Computed properties of NbV2N (C2/m)

NbV2N was derived from TaV2N (C2/m) by replacing Ta by Nb.

The geometry is from r2SCAN (our DFT code, 500 eV cutoff) under symmetry constraints. Values from PBEsol (our DFT code) follow a separate relaxation.

Computing times, on virtual CPUs of a shared AMD EPYC server
Method | k-points | One run
r2SCAN (our DFT code) | 9×9×13 | 49 s on 1 CPU
PBEsol (our DFT code) | 9×9×13 | 34 s on 1 CPU
mBEEF (VASP) | 9×9×13 | not given
r2SCAN+SOC (our DFT code) | 9×9×13 | 1.9 min on 1 CPU
HSE06 (our DFT code) | 7×7×11 | 57 s on 2 CPUs
HISS (our DFT code) | 7×7×11 | 69 s on 2 CPUs
PBEsol+DMFT (w2dynamics) | 14×10×10 | not given
One run is the wall time to compute the 4-atom cell from scratch, at fixed geometry with those k-points, plus any analysis of its bands, orbitals and charges, which differs between methods. DMFT's k-points and times are for primitive cells, which can have fewer atoms, and one run covers its bands and all the iterations of its loop.

The plasma energy is the unscreened one, from the bands' slopes on the Fermi surface, which was sampled on a fine grid of its own, and not on the k-mesh. It is not the plasmon's energy, which is shifted by transitions between bands. Among metals that have been measured, Drude fits to optical data mostly come within 10% of such values for simple and noble metals. They are up to about 40% lower for transition metals and their compounds, and lower still for strongly correlated ones. The mean over directions is a root mean square. The resistivity is only the part that phonons cause in a perfect, ordered crystal, by the Boltzmann equation with harmonic phonons and no thermal expansion. In tests, half of 74 compounds measured 1.1 to 2 times r2SCAN's value, or 1.2 to 2.1 times PBEsol's, in part from their defects. A quarter measured more, carbides often several times as much, and a few about a third less than was computed. The mean over directions is the inverse of the mean conductivity, and is near a polycrystal's value.

Formation energy (eV/atom): r2SCAN gives −0.828, PBEsol gives −0.817
Volume per atom (Å³): r2SCAN gives 12.41, PBEsol gives 12.16
Resistivity from phonons at 300 K (mean over directions), in μΩ cm: r2SCAN gives 24.3, PBEsol gives 24.9
Drude plasma energy (mean over directions), in eV: r2SCAN gives 4.01, PBEsol gives 4.10

It has no band gap in r2SCAN, and the states at the Fermi level are mainly V d. It has none in HSE06 or HISS either. Dynamical mean-field theory (PBEsol+DMFT in w2dynamics; U = 3.1 eV and J = 0.48 eV on Nb d; U = 5.8 eV and J = 0.64 eV on V d; a static U of 6 eV on N p) describes the paramagnet at 600 K. Such results depend on U and J, and some true Mott insulators stay metals. The paramagnet is a Fermi liquid. It has a mass enhancement of 1.3 and no large unscreened d moment.

At 0 K, r2SCAN finds no imaginary vibration in a supercell of 320 atoms.

The crystal is monoclinic, C2/m (No. 12), with a = 7.961 Å, b = 4.436 Å, c = 2.830 Å, β = 96.6°. Its sites are N 2b (0, 1/2, 0); V 4i (0.326, 0, 0.432); Nb 2a (0, 0, 0).